Relaxed structures: CdZn3S3Se

In CdZn3S3Se, every Cd atom was replaced by Mg or Hg. Each began in the structure of CdZn3S3Se, and the atoms and the lattice relaxed within its symmetry.

CdZn3S3Se (P3m1), relaxed in r2SCAN (our DFT code):
{"group": "P3m1", "cell": {"a": 3.934, "c": 12.977}, "sites": [["Cd", "1c", "2/3", "1/3", 0.7512], ["S", "1a", 0, 0, 0.6718], ["S", "1b", "1/3", "2/3", 0.4376], ["S", "1c", "2/3", "1/3", 0.9465], ["Se", "1a", 0, 0, 0.1905], ["Zn", "1a", 0, 0, 0.0018], ["Zn", "1a", 0, 0, 0.4927], ["Zn", "1b", "1/3", "2/3", 0.258]]}

CdZn3S3Se (P3m1), relaxed in optB88-vdW+U (VASP):
{"group": "P3m1", "cell": {"a": 3.928, "c": 12.976}, "sites": [["Cd", "1c", "2/3", "1/3", 0.7518], ["S", "1a", 0, 0, 0.6693], ["S", "1b", "1/3", "2/3", 0.4373], ["S", "1c", "2/3", "1/3", 0.9482], ["Se", "1a", 0, 0, 0.1909], ["Zn", "1a", 0, 0, 0.0025], ["Zn", "1a", 0, 0, 0.4915], ["Zn", "1b", "1/3", "2/3", 0.2585]]}

CdZn3S3Se (P3m1), relaxed in LDA (CP2K):
{"group": "P3m1", "cell": {"a": 3.874, "c": 12.808}, "sites": [["Cd", "1c", "2/3", "1/3", 0.7517], ["S", "1a", 0, 0, 0.671], ["S", "1b", "1/3", "2/3", 0.4378], ["S", "1c", "2/3", "1/3", 0.9471], ["Se", "1a", 0, 0, 0.1903], ["Zn", "1a", 0, 0, 0.0017], ["Zn", "1a", 0, 0, 0.4922], ["Zn", "1b", "1/3", "2/3", 0.2583]]}

MgZn3S3Se (P3m1), relaxed in r2SCAN (our DFT code):
{"group": "P3m1", "cell": {"a": 3.905, "c": 12.795}, "sites": [["Mg", "1c", "2/3", "1/3", 0.7475], ["S", "1a", 0, 0, 0.6804], ["S", "1b", "1/3", "2/3", 0.4406], ["S", "1c", "2/3", "1/3", 0.9397], ["Se", "1a", 0, 0, 0.1888], ["Zn", "1a", 0, 0, 0.4977], ["Zn", "1a", 0, 0, 0.9973], ["Zn", "1b", "1/3", "2/3", 0.2581]]}

MgZn3S3Se (P3m1), relaxed in PBEsol (our DFT code):
{"group": "P3m1", "cell": {"a": 3.884, "c": 12.74}, "sites": [["Mg", "1c", "2/3", "1/3", 0.7479], ["S", "1a", 0, 0, 0.6793], ["S", "1b", "1/3", "2/3", 0.4404], ["S", "1c", "2/3", "1/3", 0.9407], ["Se", "1a", 0, 0, 0.1888], ["Zn", "1a", 0, 0, 0.497], ["Zn", "1a", 0, 0, 0.9976], ["Zn", "1b", "1/3", "2/3", 0.2583]]}

MgZn3S3Se (P3m1), relaxed in optB88-vdW+U (VASP):
{"group": "P3m1", "cell": {"a": 3.895, "c": 12.767}, "sites": [["Mg", "1c", "2/3", "1/3", 0.7475], ["S", "1a", 0, 0, 0.6793], ["S", "1b", "1/3", "2/3", 0.4406], ["S", "1c", "2/3", "1/3", 0.9402], ["Se", "1a", 0, 0, 0.189], ["Zn", "1a", 0, 0, 0.4973], ["Zn", "1a", 0, 0, 0.9975], ["Zn", "1b", "1/3", "2/3", 0.2586]]}

MgZn3S3Se (P3m1), relaxed in LDA (CP2K):
{"group": "P3m1", "cell": {"a": 3.854, "c": 12.66}, "sites": [["Mg", "1c", "2/3", "1/3", 0.7479], ["S", "1a", 0, 0, 0.6778], ["S", "1b", "1/3", "2/3", 0.4402], ["S", "1c", "2/3", "1/3", 0.9421], ["Se", "1a", 0, 0, 0.1892], ["Zn", "1a", 0, 0, 0.4961], ["Zn", "1a", 0, 0, 0.9983], ["Zn", "1b", "1/3", "2/3", 0.2585]]}

HgZn3S3Se (P3m1), relaxed in r2SCAN (our DFT code):
{"group": "P3m1", "cell": {"a": 3.937, "c": 13.024}, "sites": [["Hg", "1c", "2/3", "1/3", 0.754], ["S", "1a", 0, 0, 0.6694], ["S", "1b", "1/3", "2/3", 0.4366], ["S", "1c", "2/3", "1/3", 0.9481], ["Se", "1a", 0, 0, 0.1903], ["Zn", "1a", 0, 0, 0.0023], ["Zn", "1a", 0, 0, 0.4915], ["Zn", "1b", "1/3", "2/3", 0.2578]]}

HgZn3S3Se (P3m1), relaxed in optB88-vdW+U (VASP):
{"group": "P3m1", "cell": {"a": 3.933, "c": 13.044}, "sites": [["Hg", "1c", "2/3", "1/3", 0.7551], ["S", "1a", 0, 0, 0.6662], ["S", "1b", "1/3", "2/3", 0.4358], ["S", "1c", "2/3", "1/3", 0.9506], ["Se", "1a", 0, 0, 0.1908], ["Zn", "1a", 0, 0, 0.0035], ["Zn", "1a", 0, 0, 0.4898], ["Zn", "1b", "1/3", "2/3", 0.2582]]}

HgZn3S3Se (P3m1), relaxed in LDA (CP2K):
{"group": "P3m1", "cell": {"a": 3.877, "c": 12.83}, "sites": [["Hg", "1c", "2/3", "1/3", 0.754], ["S", "1a", 0, 0, 0.6696], ["S", "1b", "1/3", "2/3", 0.4371], ["S", "1c", "2/3", "1/3", 0.9479], ["Se", "1a", 0, 0, 0.1901], ["Zn", "1a", 0, 0, 0.0017], ["Zn", "1a", 0, 0, 0.4915], ["Zn", "1b", "1/3", "2/3", 0.2581]]}

MgZn3S3Se (P3m1), held on the lattice of CdZn3S3Se, relaxed in r2SCAN (our DFT code):
{"group": "P3m1", "cell": {"a": 3.934, "c": 12.978}, "sites": [["Mg", "1c", "2/3", "1/3", 0.7474], ["S", "1a", 0, 0, 0.6799], ["S", "1b", "1/3", "2/3", 0.4401], ["S", "1c", "2/3", "1/3", 0.9395], ["Se", "1a", 0, 0, 0.1889], ["Zn", "1a", 0, 0, 0.4979], ["Zn", "1a", 0, 0, 0.9979], ["Zn", "1b", "1/3", "2/3", 0.2584]]}

MgZn3S3Se (P3m1), held on the lattice of CdZn3S3Se, relaxed in PBEsol (our DFT code):
{"group": "P3m1", "cell": {"a": 3.908, "c": 12.882}, "sites": [["Mg", "1c", "2/3", "1/3", 0.7478], ["S", "1a", 0, 0, 0.6789], ["S", "1b", "1/3", "2/3", 0.44], ["S", "1c", "2/3", "1/3", 0.9405], ["Se", "1a", 0, 0, 0.1889], ["Zn", "1a", 0, 0, 0.4972], ["Zn", "1a", 0, 0, 0.9981], ["Zn", "1b", "1/3", "2/3", 0.2585]]}

MgZn3S3Se (P3m1), held on the lattice of CdZn3S3Se, relaxed in optB88-vdW+U (VASP):
{"group": "P3m1", "cell": {"a": 3.928, "c": 12.975}, "sites": [["Mg", "1c", "2/3", "1/3", 0.7474], ["S", "1a", 0, 0, 0.6789], ["S", "1b", "1/3", "2/3", 0.4402], ["S", "1c", "2/3", "1/3", 0.9398], ["Se", "1a", 0, 0, 0.189], ["Zn", "1a", 0, 0, 0.4977], ["Zn", "1a", 0, 0, 0.9981], ["Zn", "1b", "1/3", "2/3", 0.2589]]}

MgZn3S3Se (P3m1), held on the lattice of CdZn3S3Se, relaxed in LDA (CP2K):
{"group": "P3m1", "cell": {"a": 3.874, "c": 12.808}, "sites": [["Mg", "1c", "2/3", "1/3", 0.7476], ["S", "1a", 0, 0, 0.6772], ["S", "1b", "1/3", "2/3", 0.4398], ["S", "1c", "2/3", "1/3", 0.9419], ["Se", "1a", 0, 0, 0.1893], ["Zn", "1a", 0, 0, 0.4963], ["Zn", "1a", 0, 0, 0.999], ["Zn", "1b", "1/3", "2/3", 0.2588]]}
